Relaxed structures: IrPt5

Hydrostatic pressure was applied to IrPt5. The atoms and the lattice relaxed at each pressure.

IrPt5 (C2/m), relaxed in r2SCAN:
{"group": "C2/m", "cell": {"a": 9.187, "b": 2.777, "c": 7.85, "beta": 115.16}, "sites": [["Ir", "2a", 0, 0, 0], ["Pt", "2c", 0, 0, 0.5], ["Pt", "4i", 0.1627, 0.5, 0.8369], ["Pt", "4i", 0.1683, 0.5, 0.3284]]}

IrPt5 (C2/m), relaxed in PBEsol:
{"group": "C2/m", "cell": {"a": 9.137, "b": 2.763, "c": 7.807, "beta": 115.15}, "sites": [["Ir", "2a", 0, 0, 0], ["Pt", "2c", 0, 0, 0.5], ["Pt", "4i", 0.1637, 0.5, 0.8366], ["Pt", "4i", 0.1675, 0.5, 0.3289]]}

IrPt5 (C2/m), relaxed in HSE06:
{"group": "C2/m", "cell": {"a": 9.197, "b": 2.751, "c": 7.852, "beta": 115.38}, "sites": [["Ir", "2a", 0, 0, 0], ["Pt", "2c", 0, 0, 0.5], ["Pt", "4i", 0.1587, 0.5, 0.8381], ["Pt", "4i", 0.1721, 0.5, 0.3279]]}

IrPt5 (C2/m), relaxed in HSE12:
{"group": "C2/m", "cell": {"a": 9.22, "b": 2.743, "c": 7.854, "beta": 115.68}, "sites": [["Ir", "2a", 0, 0, 0], ["Pt", "2c", 0, 0, 0.5], ["Pt", "4i", 0.1566, 0.5, 0.8385], ["Pt", "4i", 0.1744, 0.5, 0.3283]]}

IrPt5 (C2/m), at 4 GPa, relaxed in r2SCAN:
{"group": "C2/m", "cell": {"a": 9.146, "b": 2.765, "c": 7.814, "beta": 115.15}, "sites": [["Ir", "2a", 0, 0, 0], ["Pt", "2c", 0, 0, 0.5], ["Pt", "4i", 0.163, 0.5, 0.8368], ["Pt", "4i", 0.1682, 0.5, 0.3287]]}

IrPt5 (C2/m), at 4 GPa, relaxed in PBEsol:
{"group": "C2/m", "cell": {"a": 9.098, "b": 2.751, "c": 7.776, "beta": 115.17}, "sites": [["Ir", "2a", 0, 0, 0], ["Pt", "2c", 0, 0, 0.5], ["Pt", "4i", 0.1639, 0.5, 0.8364], ["Pt", "4i", 0.1675, 0.5, 0.3291]]}

IrPt5 (C2/m), at 4 GPa, relaxed in HSE06:
{"group": "C2/m", "cell": {"a": 9.136, "b": 2.742, "c": 7.819, "beta": 115.31}, "sites": [["Ir", "2a", 0, 0, 0], ["Pt", "2c", 0, 0, 0.5], ["Pt", "4i", 0.1596, 0.5, 0.8379], ["Pt", "4i", 0.1714, 0.5, 0.3283]]}

IrPt5 (C2/m), at 4 GPa, relaxed in HSE12:
{"group": "C2/m", "cell": {"a": 9.165, "b": 2.733, "c": 7.818, "beta": 115.58}, "sites": [["Ir", "2a", 0, 0, 0], ["Pt", "2c", 0, 0, 0.5], ["Pt", "4i", 0.1574, 0.5, 0.8383], ["Pt", "4i", 0.1737, 0.5, 0.3284]]}

IrPt5 (C2/m), at 8 GPa, relaxed in r2SCAN:
{"group": "C2/m", "cell": {"a": 9.107, "b": 2.754, "c": 7.78, "beta": 115.15}, "sites": [["Ir", "2a", 0, 0, 0], ["Pt", "2c", 0, 0, 0.5], ["Pt", "4i", 0.1632, 0.5, 0.8366], ["Pt", "4i", 0.1681, 0.5, 0.3289]]}

IrPt5 (C2/m), at 8 GPa, relaxed in PBEsol:
{"group": "C2/m", "cell": {"a": 9.062, "b": 2.74, "c": 7.744, "beta": 115.16}, "sites": [["Ir", "2a", 0, 0, 0], ["Pt", "2c", 0, 0, 0.5], ["Pt", "4i", 0.164, 0.5, 0.8363], ["Pt", "4i", 0.1675, 0.5, 0.3293]]}

IrPt5 (C2/m), at 8 GPa, relaxed in HSE06:
{"group": "C2/m", "cell": {"a": 9.09, "b": 2.733, "c": 7.786, "beta": 115.27}, "sites": [["Ir", "2a", 0, 0, 0], ["Pt", "2c", 0, 0, 0.5], ["Pt", "4i", 0.1601, 0.5, 0.8377], ["Pt", "4i", 0.1711, 0.5, 0.3285]]}

IrPt5 (C2/m), at 8 GPa, relaxed in HSE12:
{"group": "C2/m", "cell": {"a": 9.116, "b": 2.724, "c": 7.785, "beta": 115.51}, "sites": [["Ir", "2a", 0, 0, 0], ["Pt", "2c", 0, 0, 0.5], ["Pt", "4i", 0.1581, 0.5, 0.8381], ["Pt", "4i", 0.1731, 0.5, 0.3286]]}

IrPt5 (C2/m), at 12 GPa, relaxed in r2SCAN:
{"group": "C2/m", "cell": {"a": 9.071, "b": 2.743, "c": 7.749, "beta": 115.15}, "sites": [["Ir", "2a", 0, 0, 0], ["Pt", "2c", 0, 0, 0.5], ["Pt", "4i", 0.1634, 0.5, 0.8365], ["Pt", "4i", 0.168, 0.5, 0.3291]]}

IrPt5 (C2/m), at 12 GPa, relaxed in PBEsol:
{"group": "C2/m", "cell": {"a": 9.029, "b": 2.73, "c": 7.711, "beta": 115.15}, "sites": [["Ir", "2a", 0, 0, 0], ["Pt", "2c", 0, 0, 0.5], ["Pt", "4i", 0.1641, 0.5, 0.8362], ["Pt", "4i", 0.1675, 0.5, 0.3295]]}

IrPt5 (C2/m), at 12 GPa, relaxed in HSE06:
{"group": "C2/m", "cell": {"a": 9.04, "b": 2.724, "c": 7.756, "beta": 115.21}, "sites": [["Ir", "2a", 0, 0, 0], ["Pt", "2c", 0, 0, 0.5], ["Pt", "4i", 0.1608, 0.5, 0.8376], ["Pt", "4i", 0.1705, 0.5, 0.3286]]}

IrPt5 (C2/m), at 12 GPa, relaxed in HSE12:
{"group": "C2/m", "cell": {"a": 9.069, "b": 2.715, "c": 7.755, "beta": 115.45}, "sites": [["Ir", "2a", 0, 0, 0], ["Pt", "2c", 0, 0, 0.5], ["Pt", "4i", 0.1586, 0.5, 0.838], ["Pt", "4i", 0.1726, 0.5, 0.3287]]}

IrPt5 (C2/m), at 16 GPa, relaxed in r2SCAN:
{"group": "C2/m", "cell": {"a": 9.038, "b": 2.733, "c": 7.721, "beta": 115.16}, "sites": [["Ir", "2a", 0, 0, 0], ["Pt", "2c", 0, 0, 0.5], ["Pt", "4i", 0.1635, 0.5, 0.8364], ["Pt", "4i", 0.1679, 0.5, 0.3293]]}

IrPt5 (C2/m), at 16 GPa, relaxed in PBEsol:
{"group": "C2/m", "cell": {"a": 8.997, "b": 2.72, "c": 7.686, "beta": 115.17}, "sites": [["Ir", "2a", 0, 0, 0], ["Pt", "2c", 0, 0, 0.5], ["Pt", "4i", 0.1642, 0.5, 0.8361], ["Pt", "4i", 0.1675, 0.5, 0.3296]]}

IrPt5 (C2/m), at 16 GPa, relaxed in HSE06:
{"group": "C2/m", "cell": {"a": 9.001, "b": 2.716, "c": 7.726, "beta": 115.18}, "sites": [["Ir", "2a", 0, 0, 0], ["Pt", "2c", 0, 0, 0.5], ["Pt", "4i", 0.1612, 0.5, 0.8375], ["Pt", "4i", 0.1702, 0.5, 0.3288]]}

IrPt5 (C2/m), at 16 GPa, relaxed in HSE12:
{"group": "C2/m", "cell": {"a": 9.027, "b": 2.707, "c": 7.727, "beta": 115.39}, "sites": [["Ir", "2a", 0, 0, 0], ["Pt", "2c", 0, 0, 0.5], ["Pt", "4i", 0.1592, 0.5, 0.8378], ["Pt", "4i", 0.1722, 0.5, 0.3289]]}
